Magnetic moments of ZrMnP (Pnma)

The starting structure is Materials Project mp-20147.

VASP relaxed the atoms and the lattice in PBE, with PBE PAW potentials (P, Mn_pv, Zr_sv), a 520 eV cutoff, Gaussian smearing of 0.1 eV and 4×7×4 k-points along the computed cell's own vectors. The spins are collinear and spin–orbit coupling is left out, so no moment has an orbital part. An atom's moment is the part within a sphere round it, so the atoms' moments needn't add up to the cell's. In a test, such moments on V to Ni lay typically 0.2 to 0.4 μB from measured ordered moments. In a test, a search of spin orders like the one below ended with antiparallel spins for three in four known antiferromagnets, and with parallel ones for seven in eight ferromagnets.

Computing times, on virtual CPUs of a shared server
Method | k-points | Work | Runs | Total CPU time
PBE (VASP) | 4×7×4 | 1 cell of 12 atoms, relaxed | 5 | 3.5 h
A total includes any relaxation, mostly from another method's geometry, and further runs for band edges, spin states, other properties or references, whose cells and meshes can differ.

The PBE formation energy is against the pure elements, each relaxed by the same method, and has no fitted corrections. In a test on known compounds, such values lay typically 0.05 eV per atom from measured enthalpies, and over 0.18 in one case of ten. It doesn't show whether the crystal is stable against other compounds.

The crystal is orthorhombic (Pnma). Its 12-atom cell in JSON:
{"lattice_angstrom": [[6.4381, 0.0, 0.0], [0.0, 3.6328, 0.0], [0.0, 0.0, 7.5115]], "species": ["P", "P", "P", "P", "Mn", "Mn", "Mn", "Mn", "Zr", "Zr", "Zr", "Zr"], "fractional": [[0.7684, 0.25, 0.8735], [0.2684, 0.25, 0.6265], [0.2316, 0.75, 0.1265], [0.7316, 0.75, 0.3735], [0.8652, 0.75, 0.0597], [0.6348, 0.25, 0.5597], [0.3652, 0.75, 0.4403], [0.1348, 0.25, 0.9403], [0.0305, 0.25, 0.3244], [0.5305, 0.25, 0.1756], [0.4695, 0.75, 0.8244], [0.9695, 0.75, 0.6756]]}

Spin moments in μB, in the same order of atoms:
PBE: −0.02 −0.02 −0.02 −0.02 2.03 2.03 2.03 2.03 −0.08 −0.08 −0.08 −0.08

Net spin moment of the 12-atom cell: PBE gives 7.76 μB
Formation energy: PBE gives −1.056 eV/atom
Volume: PBE gives 14.64 Å³ per atom

In PBE the state given has parallel spins, and no gap or one of under 0.1 eV. Its spins started with sizes of 4 μB on Mn. The crystal was first relaxed from a start with parallel spins, and two other patterns of signs were then tried at that geometry. The first state is the one given. The nearest other had antiparallel spins that cancel, and lay 26 meV per atom of Mn above it. An order that wasn't tried may lie lower. The relaxation kept the symmetry of the atoms and their starting spins. Any distortions of under 0.02 Å were then averaged out.

The measured saturation moment per atom is 0.6 μB at 2 K (Singh et al., 2021; one of 2 reports; it includes the orbital moment), while PBE gives 0.65 μB. The measured magnetic order is ferromagnetic (Lamichhane et al., 2016; one of 2 reports).